Relaxed structures: Au2CoGeS4

In Au2CoGeS4, the spins of the Co atoms were started parallel, alternating in sign from one plane of Co to the next, or absent. The atoms, the lattice and the sizes of the moments relaxed in each state.

Au2CoGeS4 (Pmn21), spins ferromagnetic, relaxed in r2SCAN (VASP):
{"group": "Pmn2_1", "cell": {"a": 7.463, "b": 7.038, "c": 6.464}, "sites": [["Au", "4b", 0.202, 0.7586, 0.9504], ["Co", "2a", 0, 0.6523, 0.5503], ["Ge", "2a", 0, 0.3284, 0.0151], ["S", "2a", 0, 0.3509, 0.6705], ["S", "2a", 0, 0.6093, 0.1897], ["S", "4b", 0.2452, 0.1608, 0.1065]]}

Au2CoGeS4 (Pmn21), spins ferromagnetic, relaxed in PBEsol (VASP):
{"group": "Pmn2_1", "cell": {"a": 7.282, "b": 6.929, "c": 6.159}, "sites": [["Au", "4b", 0.1998, 0.7542, 0.9571], ["Co", "2a", 0, 0.6702, 0.5667], ["Ge", "2a", 0, 0.3259, 0.0106], ["S", "2a", 0, 0.3563, 0.6357], ["S", "2a", 0, 0.6156, 0.2181], ["S", "4b", 0.2462, 0.8514, 0.597]]}

Au2CoGeS4 (Pmn21), spins alternating (001) planes, relaxed in r2SCAN (VASP):
{"group": "Pmn2_1", "cell": {"a": 7.391, "b": 7.279, "c": 6.253}, "sites": [["Au", "4b", 0.1974, 0.7632, 0.0543], ["Co", "2a", 0, 0.8519, 0.4243], ["Ge", "2a", 0, 0.1908, 0.9856], ["S", "2a", 0, 0.1593, 0.3413], ["S", "2a", 0, 0.917, 0.8035], ["S", "4b", 0.2498, 0.6499, 0.3987]]}

Au2CoGeS4 (Pmn21), spins alternating (001) planes, relaxed in PBEsol (VASP):
{"group": "Pmn2_1", "cell": {"a": 7.284, "b": 6.938, "c": 6.177}, "sites": [["Au", "4b", 0.2, 0.2452, 0.0435], ["Co", "2a", 0, 0.3338, 0.4343], ["Ge", "2a", 0, 0.6762, 0.989], ["S", "2a", 0, 0.3889, 0.7859], ["S", "2a", 0, 0.6446, 0.3601], ["S", "4b", 0.247, 0.1476, 0.4022]]}

Au2CoGeS4 (Pmn21), no spin, relaxed in r2SCAN (VASP):
{"group": "Pmn2_1", "cell": {"a": 7.408, "b": 7.173, "c": 6.093}, "sites": [["Au", "4b", 0.1984, 0.7456, 0.9539], ["Co", "2a", 0, 0.6604, 0.5677], ["Ge", "2a", 0, 0.3231, 0.0184], ["S", "2a", 0, 0.3617, 0.6452], ["S", "2a", 0, 0.6103, 0.2165], ["S", "4b", 0.2436, 0.8393, 0.5918]]}

Au2CoGeS4 (Pmn21), no spin, relaxed in PBEsol (VASP):
{"group": "Pmn2_1", "cell": {"a": 7.352, "b": 6.844, "c": 6.101}, "sites": [["Au", "4b", 0.2002, 0.7636, 0.9594], ["Co", "2a", 0, 0.6752, 0.569], ["Ge", "2a", 0, 0.3311, 0.011], ["S", "2a", 0, 0.3626, 0.6319], ["S", "2a", 0, 0.6277, 0.2235], ["S", "4b", 0.2452, 0.8487, 0.5926]]}
